Relaxed structures: Fe6PtPdNi4

The amount of Cu in Fe6PtPdNi4 was varied, by putting it in place of one Ni atom (site 3 of 4) in cells of 24 and 12 atoms. In each cell the atoms and the lattice relaxed.

Cu substituting for Ni (site 3 of 4) in Fe6PtPdNi4 (P4mm), 12.5% Cu, spin-polarized, relaxed in PBEsol:
24
Lattice="-2.5671 2.5671 0 -2.5671 -2.5671 0 2.5671 0 21.3762" pbc="T T T"
Fe -2.567 0 0.229
Fe 0 0 0.229
Ni -1.284 -1.284 1.919
Ni -1.284 1.284 1.919
Fe -2.567 0 3.619
Fe 0 0 3.619
Ni -1.284 -1.284 5.325
Ni -1.284 1.284 5.315
Fe -2.567 0 7.006
Fe 0 0 7.006
Cu -1.284 -1.284 8.746
Ni -1.284 1.284 8.745
Fe -2.567 0 10.482
Fe 0 0 10.482
Pt -1.284 -1.284 12.423
Pt -1.284 1.284 12.408
Fe -2.567 0 14.357
Fe 0 0 14.357
Ni -1.284 -1.284 16.055
Ni -1.284 1.284 16.056
Fe -2.567 0 17.745
Fe 0 0 17.745
Pd -1.284 -1.284 19.676
Pd -1.284 1.284 19.677

Cu substituting for Ni (site 3 of 4) in Fe6PtPdNi4 (P4mm), 25% Cu, spin-polarized, relaxed in PBEsol:
12
Lattice="2.5688 0 0 0 2.5688 0 0 0 21.4171" pbc="T T T"
Fe 0 0 0.229
Ni 1.284 1.284 1.918
Fe 0 0 3.617
Ni 1.284 1.284 5.315
Fe 0 0 6.991
Cu 1.284 1.284 8.761
Fe 0 0 10.523
Pt 1.284 1.284 12.452
Fe 0 0 14.394
Ni 1.284 1.284 16.095
Fe 0 0 17.783
Pd 1.284 1.284 19.716
